Relaxed structures: TiTcPtAl

One point defect at a time was put into TiTcPtAl: Ti-on-Al antisite; Pt vacancy; Ti-on-Pt antisite. The perfect cell has 32 atoms. Its lattice was held, and the atoms relaxed.

TiTcPtAl (F-43m), relaxed in SCAN (VASP):
{"group": "F-43m", "cell": {"a": 6.089}, "sites": [["Al", "4b", 0, 0, 0.5], ["Pt", "4c", 0.25, 0.25, 0.25], ["Tc", "4d", 0.25, 0.25, 0.75], ["Ti", "4a", 0, 0, 0]]}

A neutral Ti-on-Al antisite in TiTcPtAl (F-43m), 32-atom cell, relaxed in r2SCAN (our DFT code):
{"group": "F-43m", "cell": {"a": 12.258}, "sites": [["Al", "4c", 0.25, 0.25, 0.25], ["Al", "24f", 0, 0, 0.2491], ["Pt", "16e", 0.1241, 0.1241, 0.8759], ["Pt", "16e", 0.1243, 0.1243, 0.3757], ["Tc", "16e", 0.1249, 0.1249, 0.1249], ["Tc", "16e", 0.1267, 0.1267, 0.6267], ["Ti", "4a", 0, 0, 0], ["Ti", "4b", 0, 0, 0.5], ["Ti", "4d", 0.25, 0.25, 0.75], ["Ti", "24g", 0.0017, 0.25, 0.25]]}

A neutral Ti-on-Al antisite in TiTcPtAl (F-43m), 32-atom cell, relaxed in PBEsol (our DFT code):
{"group": "F-43m", "cell": {"a": 12.201}, "sites": [["Al", "4c", 0.25, 0.25, 0.25], ["Al", "24f", 0, 0, 0.2491], ["Pt", "16e", 0.1241, 0.1241, 0.8759], ["Pt", "16e", 0.1243, 0.1243, 0.3757], ["Tc", "16e", 0.1249, 0.1249, 0.1249], ["Tc", "16e", 0.1269, 0.1269, 0.6269], ["Ti", "4a", 0, 0, 0], ["Ti", "4b", 0, 0, 0.5], ["Ti", "4d", 0.25, 0.25, 0.75], ["Ti", "24g", 0.0016, 0.25, 0.25]]}

A neutral Pt vacancy in TiTcPtAl (F-43m), 32-atom cell, relaxed in r2SCAN (our DFT code):
{"group": "F-43m", "cell": {"a": 12.258}, "sites": [["Al", "16e", 0.1225, 0.1225, 0.8775], ["Al", "16e", 0.1264, 0.1264, 0.3736], ["Pt", "4b", 0, 0, 0.5], ["Pt", "24g", 0.0001, 0.25, 0.25], ["Tc", "4c", 0.25, 0.25, 0.25], ["Tc", "4d", 0.25, 0.25, 0.75], ["Tc", "24f", 0, 0, 0.2516], ["Ti", "16e", 0.1203, 0.1203, 0.1203], ["Ti", "16e", 0.1256, 0.1256, 0.6256]]}

A neutral Pt vacancy in TiTcPtAl (F-43m), 32-atom cell, relaxed in PBEsol (our DFT code):
{"group": "F-43m", "cell": {"a": 12.201}, "sites": [["Al", "16e", 0.122, 0.122, 0.878], ["Al", "16e", 0.1265, 0.1265, 0.3735], ["Pt", "4b", 0, 0, 0.5], ["Pt", "24g", 0.0001, 0.25, 0.25], ["Tc", "4c", 0.25, 0.25, 0.25], ["Tc", "4d", 0.25, 0.25, 0.75], ["Tc", "24f", 0, 0, 0.252], ["Ti", "16e", 0.1199, 0.1199, 0.1199], ["Ti", "16e", 0.1257, 0.1257, 0.6257]]}

A neutral Ti-on-Pt antisite in TiTcPtAl (F-43m), 32-atom cell, relaxed in r2SCAN (our DFT code):
{"group": "F-43m", "cell": {"a": 12.258}, "sites": [["Al", "16e", 0.1245, 0.1245, 0.3755], ["Al", "16e", 0.1264, 0.1264, 0.8736], ["Pt", "4b", 0, 0, 0.5], ["Pt", "24g", 0.0002, 0.25, 0.25], ["Tc", "4c", 0.25, 0.25, 0.25], ["Tc", "4d", 0.25, 0.25, 0.75], ["Tc", "24f", 0, 0, 0.2473], ["Ti", "4a", 0, 0, 0], ["Ti", "16e", 0.1251, 0.1251, 0.6251], ["Ti", "16e", 0.1256, 0.1256, 0.1256]]}

A neutral Ti-on-Pt antisite in TiTcPtAl (F-43m), 32-atom cell, relaxed in PBEsol (our DFT code):
{"group": "F-43m", "cell": {"a": 12.201}, "sites": [["Al", "16e", 0.1245, 0.1245, 0.3755], ["Al", "16e", 0.1261, 0.1261, 0.8739], ["Pt", "4b", 0, 0, 0.5], ["Pt", "24g", 0.0002, 0.25, 0.25], ["Tc", "4c", 0.25, 0.25, 0.25], ["Tc", "4d", 0.25, 0.25, 0.75], ["Tc", "24f", 0, 0, 0.2476], ["Ti", "4a", 0, 0, 0], ["Ti", "16e", 0.1251, 0.1251, 0.6251], ["Ti", "16e", 0.1252, 0.1252, 0.1252]]}

A neutral Ti-on-Pt antisite in TiTcPtAl (F-43m), 32-atom cell, relaxed in SCAN (VASP):
{"group": "F-43m", "cell": {"a": 12.178}, "sites": [["Al", "16e", 0.1246, 0.1246, 0.3754], ["Al", "16e", 0.1271, 0.1271, 0.8729], ["Pt", "4b", 0, 0, 0.5], ["Pt", "24g", 0, 0.25, 0.25], ["Tc", "4c", 0.25, 0.25, 0.25], ["Tc", "4d", 0.25, 0.25, 0.75], ["Tc", "24f", 0, 0, 0.2472], ["Ti", "4a", 0, 0, 0], ["Ti", "16e", 0.1249, 0.1249, 0.6249], ["Ti", "16e", 0.1255, 0.1255, 0.1255]]}
